Relaxed structures: ScAl3N4

The amount of Si in ScAl3N4 was varied, by putting it in place of one Al atom (site 1 of 2) in cells of 32 and 16 atoms. In each cell the atoms and the lattice relaxed.

Si substituting for Al (site 1 of 2) in ScAl3N4 (Pmm2), 8.33% Si, relaxed in PBE (VASP):
32
Lattice="-6.3405 0.0008 -4.4941 6.3405 0.0008 -4.4941 0 -6.4389 -4.493" pbc="T T T"
N 0 -3.229 -9.925
Al -3.183 -4.893 -8.985
Al 0 -4.891 -8.981
Al 3.183 -4.893 -8.985
Al 0 -1.548 -8.989
N -4.765 -4.958 -7.896
N -1.588 -4.955 -7.936
N 1.588 -4.955 -7.936
N 4.765 -4.958 -7.896
N -1.607 -1.489 -7.934
N 1.607 -1.489 -7.934
Al -1.567 -6.421 -6.758
Al 1.567 -6.421 -6.758
Sc -4.744 -3.213 -6.76
Sc -1.572 -3.216 -6.778
Sc 1.572 -3.216 -6.778
Sc 4.744 -3.213 -6.76
Al -1.601 -0.02 -6.754
Al 1.601 -0.02 -6.754
N 0 -6.407 -5.651
N -3.184 -0.014 -5.671
N 3.184 -0.014 -5.671
N 0 -0.107 -5.608
N -3.15 -3.225 -5.416
N 3.15 -3.225 -5.416
N 0 -3.111 -5.324
Al 0 -4.87 -4.458
Al -3.155 -1.556 -4.512
Si 0 -1.552 -4.485
Al 3.155 -1.556 -4.512
N -1.483 -1.462 -3.492
N 1.483 -1.462 -3.492

Si substituting for Al (site 1 of 2) in ScAl3N4 (Pmm2), 16.7% Si, spin-polarized, relaxed in PBE (VASP):
16
Lattice="-3.1602 -0.001 -4.4718 3.1602 -0.001 -4.4718 0 -6.441 -0.0015" pbc="T T T"
Al 0 -4.88 -8.903
Si 0 -1.569 -8.938
Al -1.55 -0.009 -6.716
Al 1.55 -0.009 -6.716
N 0 -0.008 -5.616
N 0 -3.222 -5.387
Al 0 -4.88 -4.467
Al 0 -1.568 -4.495
N -1.673 -1.455 -3.484
N 1.673 -1.455 -3.484
N -1.574 -4.975 -3.397
N 1.574 -4.975 -3.397
Sc -1.579 -3.208 -2.295
Sc 1.579 -3.208 -2.295
N 0 -0.113 -1.132
N 0 -3.127 -0.834
